Relaxed structures: CaPb2SnTe4

One point defect at a time was put into CaPb2SnTe4: Te vacancy (next to 1 Ca, 3 Pb and 2 Sn); Sn-on-Te antisite (next to 1 Ca, 3 Pb and 2 Sn). The perfect cell has 32 atoms. Its lattice was held, and the atoms relaxed.

A neutral Te vacancy (next to 1 Ca, 3 Pb and 2 Sn) in CaPb2SnTe4 (P2/m), 32-atom cell, relaxed in r2SCAN:
31
Lattice="5.2908 0 7.4769 -7.9239 9.1356 -0.0003 -7.9239 -9.1356 -0.0003" pbc="T T T"
Ca -7.91 -4.572 0.034
Ca 0.022 0 0.05
Ca -7.91 4.572 0.034
Ca -8.068 0 0.116
Te -6.653 -6.838 1.904
Te -10.476 -4.594 1.936
Te -6.667 -2.265 1.853
Te -10.557 0 1.929
Te -2.597 0 1.865
Te -6.667 2.265 1.853
Te -10.476 4.594 1.936
Te -6.653 6.838 1.904
Sn -1.257 -2.481 3.643
Sn -9.196 -2.343 3.613
Sn -9.196 2.343 3.613
Sn -1.257 2.481 3.643
Pb -5.28 -4.554 3.752
Pb -5.255 0 3.756
Pb -5.28 4.554 3.752
Pb 2.457 0 4.118
Te -0.048 -4.547 5.595
Te -0.048 4.547 5.595
Te -3.914 -6.872 5.663
Te -3.892 -2.269 5.676
Te -7.949 0 5.65
Te -3.892 2.269 5.676
Te -3.914 6.872 5.663
Pb 1.341 -1.854 7.202
Pb 1.341 1.854 7.202
Pb -6.581 -2.206 7.407
Pb -6.581 2.206 7.407

A neutral Te vacancy (next to 1 Ca, 3 Pb and 2 Sn) in CaPb2SnTe4 (P2/m), 32-atom cell, relaxed in PBEsol:
31
Lattice="5.2161 0 7.3793 -7.8135 9.0121 0.0008 -7.8135 -9.0121 0.0008" pbc="T T T"
Ca -7.801 -4.526 0.038
Ca -15.603 0 0.03
Ca -7.801 4.526 0.038
Ca -7.93 0 0.107
Te -6.544 -2.238 1.81
Te -6.544 2.238 1.81
Te -6.529 -6.772 1.877
Te -2.55 -4.442 1.868
Te -10.416 0 1.929
Te -2.533 0 1.87
Te -2.55 4.442 1.868
Te -6.529 6.772 1.877
Sn -1.266 -2.358 3.628
Sn -9.1 -2.302 3.594
Sn -9.1 2.302 3.594
Sn -1.266 2.358 3.628
Pb -5.195 -4.489 3.701
Pb -5.19 0 3.707
Pb -5.195 4.489 3.701
Pb 2.365 0 4.025
Te -0.038 -4.476 5.539
Te -7.857 0 5.525
Te -0.038 4.476 5.539
Te -3.83 -6.775 5.556
Te -3.808 -2.242 5.585
Te -3.808 2.242 5.585
Te -3.83 6.775 5.556
Pb 1.3 -1.948 7.162
Pb 1.3 1.948 7.162
Pb -6.504 -2.211 7.334
Pb -6.504 2.211 7.334

A neutral Sn-on-Te antisite (next to 1 Ca, 3 Pb and 2 Sn) in CaPb2SnTe4 (P2/m), 32-atom cell, spin-polarized, relaxed in r2SCAN:
32
Lattice="5.2908 0 7.4769 -7.9239 9.1356 -0.0003 -7.9239 -9.1356 -0.0003" pbc="T T T"
Pb -3.985 -2.184 0.018
Ca -7.984 0 0.014
Pb -3.985 2.184 0.018
Pb -11.901 -2.293 0.097
Pb -11.901 2.293 0.097
Te -6.63 -6.842 1.804
Te -6.646 -2.277 1.81
Te -6.646 2.277 1.81
Te -6.63 6.842 1.804
Te -10.493 -4.588 1.879
Te -10.534 0 1.857
Te -2.564 0 1.871
Te -10.493 4.588 1.879
Pb -5.278 -4.568 3.69
Pb -5.307 0 3.714
Pb -5.278 4.568 3.69
Sn -9.278 -2.321 3.774
Pb 2.551 0 3.805
Sn -9.278 2.321 3.774
Sn -1.291 -2.184 3.941
Sn -1.291 2.184 3.941
Te -0.065 -4.561 5.535
Te -7.967 0 5.548
Te -0.065 4.561 5.535
Te -3.867 -6.853 5.581
Te -3.863 -2.287 5.577
Sn -0.016 0 5.57
Te -3.863 2.287 5.577
Te -3.867 6.853 5.581
Ca -10.531 0 7.446
Ca -2.628 -4.573 7.453
Ca -2.628 4.573 7.453

A neutral Sn-on-Te antisite (next to 1 Ca, 3 Pb and 2 Sn) in CaPb2SnTe4 (P2/m), 32-atom cell, spin-polarized, relaxed in PBEsol (doubtful):
32
Lattice="5.2161 0 7.3793 -7.8135 9.0121 0.0008 -7.8135 -9.0121 0.0008" pbc="T T T"
Pb -11.678 -2.281 0.025
Pb -11.678 2.281 0.025
Ca -7.898 0 0.064
Te -6.556 -6.744 1.803
Te -6.586 -2.251 1.82
Te -6.586 2.251 1.82
Te -6.556 6.744 1.803
Te -10.347 -4.536 1.882
Te -10.419 0 1.903
Te -2.538 0 1.863
Te -10.347 4.536 1.882
Pb -5.195 -4.497 3.68
Sn -9.136 -2.281 3.696
Pb -5.216 0 3.678
Pb 2.504 0 3.735
Sn -9.136 2.281 3.696
Pb -5.195 4.497 3.68
Sn -1.193 -2.155 3.762
Sn -1.193 2.155 3.762
Te -3.838 -6.763 5.531
Te -0.055 -4.504 5.492
Te -3.814 -2.238 5.529
Te -7.854 0 5.503
Sn -0.055 0 5.512
Te -3.814 2.238 5.529
Te -0.055 4.504 5.492
Te -3.838 6.763 5.531
Pb 1.263 -2.173 7.346
Pb 1.263 2.173 7.346
Ca -2.605 -4.504 7.361
Ca -10.401 0 7.363
Ca -2.605 4.504 7.361
